Crystal record: Ti2NbNi3Cu3Al3 (Imm2)

This crystal was built from TiNiCuAl (F-43m) by replacing 33.3% of the Ti by Nb in an ordered pattern.

Structure relaxed by r2SCAN in a DFT program. Relaxed separately: the hybrid HSE06 and PBEsol.

Computing times, on virtual CPUs of a shared AMD EPYC server
Method | k-points | One run
r2SCAN | 8×8×8 | 3.7 min on 2 CPUs
PBEsol | 8×8×8 | 96 s on 2 CPUs
r2SCAN+rVV10 | 8×8×8 | 2.9 min on 1 CPU
HSE06 | 8×8×8 | 4 min on 16 CPUs
One run is the wall time to compute the 12-atom cell from scratch, at fixed geometry with those k-points, plus any analysis of its bands, orbitals and charges, which differs between methods.

The properties listed below are for a state with no moment on Ni. HSE06 tends to make a metal's bands too wide and its moments too large, so a GGA is often nearer to measurement. The density of states is a broadened average over interpolated bands, and can be 20% or more from the value at the Fermi level itself.

Orthorhombic, Imm2 (No. 44), with a = 4.190 Å, b = 12.578 Å, c = 5.963 Å
Al 4d (0, 0.3341, 0.501), 2a (0, 0, 0.498)
Nb 2a (0, 0, 0.001)
Ti 4d (0, 0.3324, 0.999)
Ni 2b (1/2, 0, 0.253), 4d (0, 0.1668, 0.749)
Cu 4d (0, 0.1707, 0.256), 2b (0, 1/2, 0.237)

At 0 K, PBEsol finds no imaginary vibration at the zone centre. Its r2SCAN energy of mixing from TiNiCuAl and NbNiCuAl in the F-43m structure is −16 meV/atom.

Formation energy (eV/atom): r2SCAN gives −0.454, HSE06 gives −0.446, PBEsol gives −0.444
Volume per atom (Å³): r2SCAN gives 13.10, HSE06 gives 13.14, PBEsol gives 12.95
Bulk modulus (GPa): r2SCAN gives 171, PBEsol gives 172
Density of states within 0.4 eV of E_F (states/eV per atom): r2SCAN gives 0.35, HSE06 gives 0.23, PBEsol gives 0.39
Shear modulus (GPa): r2SCAN gives 68, PBEsol gives 65
Debye temperature from elasticity (K): r2SCAN gives 451, PBEsol gives 440

It has no band gap in r2SCAN. It has none in HSE06 either.